Relaxed structures: AgCu3Au4Sn4

Films of AgCu3Au4Sn4 with (010) faces were cut to different thicknesses. Each has the bulk's composition, and bare surfaces. Indices refer to the conventional cell of the ordered crystal (C2/m). On the tetragonal axes of the simpler crystal in which Cu and Ag aren't told apart, (010) is of the type {001}. The in-plane lattice was held at the bulk's, and all atoms relaxed.

AgCu3Au4Sn4 (C2/m), relaxed in PBEsol:
{"group": "C2/m", "cell": {"a": 5.764, "b": 13.053, "c": 5.833, "beta": 91.33}, "sites": [["Ag", "2b", 0, 0.5, 0], ["Au", "8j", 0.2399, 0.1324, 0.2594], ["Cu", "2a", 0, 0, 0], ["Cu", "2c", 0, 0, 0.5], ["Cu", "2d", 0, 0.5, 0.5], ["Sn", "8j", 0.2497, 0.1583, 0.7487]]}

AgCu3Au4Sn4 (C2/m), relaxed in r2SCAN+D3(BJ)-ATM:
{"group": "C2/m", "cell": {"a": 5.795, "b": 13.033, "c": 5.87, "beta": 91.11}, "sites": [["Ag", "2b", 0, 0.5, 0], ["Au", "8j", 0.2398, 0.1334, 0.2595], ["Cu", "2a", 0, 0, 0], ["Cu", "2c", 0, 0, 0.5], ["Cu", "2d", 0, 0.5, 0.5], ["Sn", "8j", 0.2486, 0.1571, 0.7478]]}

The (010) surface of AgCu3Au4Sn4 (C2/m), 6.5 Å film, relaxed in r2SCAN:
12
Lattice="5.9102 0.0137 0 -0.1236 5.8267 0 0 0 17.1323" pbc="T T F"
Sn 1.47 1.48 6.535
Sn 4.317 4.36 6.535
Au 4.339 1.522 6.847
Au 1.448 4.318 6.847
Ag 0 0 8.566
Cu 2.955 0.007 8.566
Cu -0.062 2.913 8.566
Cu 2.893 2.92 8.566
Au 4.339 1.522 10.285
Au 1.448 4.318 10.285
Sn 1.47 1.48 10.598
Sn 4.317 4.36 10.598

The (010) surface of AgCu3Au4Sn4 (C2/m), 6.5 Å film, relaxed in PBEsol:
12
Lattice="5.8327 0.0011 0 -0.1342 5.7627 0 0 0 17.1323" pbc="T T F"
Sn 1.436 1.447 6.493
Sn 4.262 4.316 6.493
Au 4.284 1.495 6.835
Au 1.415 4.269 6.835
Ag 0 0 8.566
Cu 2.916 0.001 8.566
Cu -0.067 2.881 8.566
Cu 2.849 2.882 8.566
Au 4.284 1.495 10.297
Au 1.415 4.269 10.297
Sn 1.436 1.447 10.639
Sn 4.262 4.316 10.639

The (010) surface of AgCu3Au4Sn4 (C2/m), 6.5 Å film, relaxed in r2SCAN+D3(BJ)-ATM:
12
Lattice="5.8701 0.0114 0 -0.125 5.7931 0 0 0 17.1323" pbc="T T F"
Sn 1.454 1.466 6.511
Sn 4.291 4.339 6.511
Au 4.311 1.51 6.832
Au 1.435 4.294 6.832
Ag 0 0 8.566
Cu 2.935 0.006 8.566
Cu -0.062 2.897 8.566
Cu 2.873 2.902 8.566
Au 4.311 1.51 10.3
Au 1.435 4.294 10.3
Sn 1.454 1.466 10.622
Sn 4.291 4.339 10.622

The (010) surface of AgCu3Au4Sn4 (C2/m), 13.1 Å film, relaxed in r2SCAN:
24
Lattice="5.9102 0.0137 0 -0.1236 5.8267 0 0 0 23.6588" pbc="T T F"
Sn 1.471 1.475 6.402
Sn 4.315 4.365 6.402
Au 4.324 1.541 6.838
Au 1.463 4.3 6.838
Ag 0 0 8.517
Cu 2.955 0.007 8.548
Cu -0.062 2.913 8.548
Cu 2.893 2.92 8.572
Au 4.354 1.505 10.336
Au 1.432 4.335 10.336
Sn 1.463 1.485 10.534
Sn 4.324 4.356 10.534
Sn 4.386 1.442 13.125
Sn 1.401 4.398 13.125
Au 1.494 1.422 13.323
Au 4.293 4.418 13.323
Cu 0 0 15.111
Cu 2.955 0.007 15.086
Ag -0.062 2.913 15.142
Cu 2.893 2.92 15.111
Au 1.525 1.386 16.821
Au 4.262 4.454 16.821
Sn 4.377 1.452 17.257
Sn 1.409 4.388 17.257

The (010) surface of AgCu3Au4Sn4 (C2/m), 13.1 Å film, relaxed in PBEsol:
24
Lattice="5.8327 0.0011 0 -0.1342 5.7627 0 0 0 23.6588" pbc="T T F"
Sn 1.432 1.445 6.394
Sn 4.267 4.319 6.394
Au 4.272 1.504 6.823
Au 1.426 4.26 6.823
Ag 0 0 8.526
Cu 2.916 0.001 8.543
Cu -0.067 2.881 8.539
Cu 2.849 2.882 8.553
Au 4.292 1.488 10.306
Au 1.406 4.276 10.306
Sn 1.433 1.452 10.58
Sn 4.265 4.312 10.58
Sn 4.333 1.43 13.078
Sn 1.366 4.333 13.078
Au 1.473 1.395 13.352
Au 4.225 4.369 13.352
Cu 0 0 15.12
Cu 2.916 0.001 15.106
Ag -0.067 2.881 15.133
Cu 2.849 2.882 15.116
Au 1.493 1.379 16.835
Au 4.205 4.385 16.835
Sn 4.334 1.438 17.265
Sn 1.365 4.326 17.265

The (010) surface of AgCu3Au4Sn4 (C2/m), 13.1 Å film, relaxed in r2SCAN+D3(BJ)-ATM:
24
Lattice="5.8701 0.0114 0 -0.125 5.7931 0 0 0 23.6588" pbc="T T F"
Sn 1.454 1.461 6.396
Sn 4.291 4.344 6.396
Au 4.297 1.527 6.829
Au 1.449 4.277 6.829
Ag 0 0 8.522
Cu 2.935 0.006 8.551
Cu -0.062 2.897 8.551
Cu 2.873 2.902 8.572
Au 4.326 1.494 10.34
Au 1.419 4.31 10.34
Sn 1.45 1.473 10.544
Sn 4.295 4.332 10.544
Sn 4.358 1.435 13.115
Sn 1.387 4.369 13.115
Au 1.482 1.414 13.319
Au 4.263 4.391 13.319
Cu 0 0 15.108
Cu 2.935 0.006 15.087
Ag -0.062 2.897 15.136
Cu 2.873 2.902 15.107
Au 1.511 1.381 16.829
Au 4.234 4.424 16.829
Sn 4.354 1.447 17.263
Sn 1.391 4.357 17.263

The (010) surface of AgCu3Au4Sn4 (C2/m), 19.6 Å film, relaxed in r2SCAN:
36
Lattice="5.9102 0.0137 0 -0.1236 5.8267 0 0 0 30.1852" pbc="T T F"
Sn 1.471 1.476 6.427
Sn 4.316 4.364 6.427
Au 4.319 1.532 6.844
Au 1.467 4.308 6.844
Ag 0 0 8.534
Cu -0.062 2.913 8.543
Cu 2.955 0.007 8.569
Cu 2.893 2.92 8.58
Au 4.36 1.519 10.328
Au 1.427 4.321 10.328
Sn 1.464 1.474 10.576
Sn 4.323 4.366 10.576
Sn 4.386 1.451 13.07
Sn 1.4 4.389 13.07
Au 1.508 1.403 13.346
Au 4.278 4.437 13.346
Cu 0 0 15.093
Cu 2.955 0.007 15.093
Ag -0.062 2.913 15.093
Cu 2.893 2.92 15.093
Au 1.508 1.403 16.839
Au 4.278 4.437 16.839
Sn 4.386 1.451 17.115
Sn 1.4 4.389 17.115
Sn 1.464 1.474 19.609
Sn 4.323 4.366 19.609
Au 4.36 1.519 19.857
Au 1.427 4.321 19.857
Cu 2.955 0.007 21.617
Cu -0.062 2.913 21.642
Cu 2.893 2.92 21.605
Ag 0 0 21.651
Au 4.319 1.532 23.341
Au 1.467 4.308 23.341
Sn 1.471 1.476 23.758
Sn 4.316 4.364 23.758

The (010) surface of AgCu3Au4Sn4 (C2/m), 19.6 Å film, relaxed in PBEsol:
36
Lattice="5.8327 0.0011 0 -0.1342 5.7627 0 0 0 30.1852" pbc="T T F"
Sn 1.432 1.446 6.415
Sn 4.267 4.318 6.415
Au 4.272 1.496 6.82
Au 1.427 4.268 6.82
Ag 0 0 8.537
Cu 2.916 0.001 8.549
Cu -0.067 2.881 8.528
Cu 2.849 2.882 8.546
Au 4.292 1.5 10.288
Au 1.407 4.264 10.288
Sn 1.433 1.445 10.605
Sn 4.266 4.319 10.605
Sn 4.336 1.436 13.025
Sn 1.362 4.328 13.025
Au 1.484 1.383 13.361
Au 4.214 4.38 13.361
Cu 0 0 15.093
Cu 2.916 0.001 15.093
Ag -0.067 2.881 15.093
Cu 2.849 2.882 15.093
Au 1.484 1.383 16.824
Au 4.214 4.38 16.824
Sn 4.336 1.436 17.16
Sn 1.362 4.328 17.16
Sn 1.433 1.445 19.58
Sn 4.266 4.319 19.58
Au 4.292 1.5 19.897
Au 1.407 4.264 19.897
Ag 0 0 21.649
Cu 2.916 0.001 21.636
Cu 2.849 2.882 21.639
Cu -0.067 2.881 21.657
Au 4.272 1.496 23.365
Au 1.427 4.268 23.365
Sn 1.432 1.446 23.77
Sn 4.267 4.318 23.77

The (010) surface of AgCu3Au4Sn4 (C2/m), 19.6 Å film, relaxed in r2SCAN+D3(BJ)-ATM:
36
Lattice="5.8701 0.0114 0 -0.125 5.7931 0 0 0 30.1852" pbc="T T F"
Sn 1.453 1.463 6.417
Sn 4.292 4.342 6.417
Au 4.293 1.519 6.836
Au 1.452 4.285 6.836
Ag 0 0 8.539
Cu -0.062 2.897 8.546
Cu 2.935 0.006 8.57
Cu 2.873 2.902 8.577
Au 4.33 1.509 10.33
Au 1.415 4.295 10.33
Sn 1.451 1.462 10.585
Sn 4.294 4.342 10.585
Sn 4.359 1.443 13.062
Sn 1.386 4.361 13.062
Au 1.496 1.396 13.343
Au 4.25 4.409 13.343
Cu 0 0 15.093
Cu 2.935 0.006 15.093
Ag -0.062 2.897 15.093
Cu 2.873 2.902 15.093
Au 1.496 1.396 16.842
Au 4.25 4.409 16.842
Sn 4.359 1.443 17.123
Sn 1.386 4.361 17.123
Sn 1.451 1.462 19.6
Sn 4.294 4.342 19.6
Au 4.33 1.509 19.855
Au 1.415 4.295 19.855
Ag 0 0 21.646
Cu 2.935 0.006 21.615
Cu -0.062 2.897 21.639
Cu 2.873 2.902 21.608
Au 4.293 1.519 23.35
Au 1.452 4.285 23.35
Sn 1.453 1.463 23.768
Sn 4.292 4.342 23.768
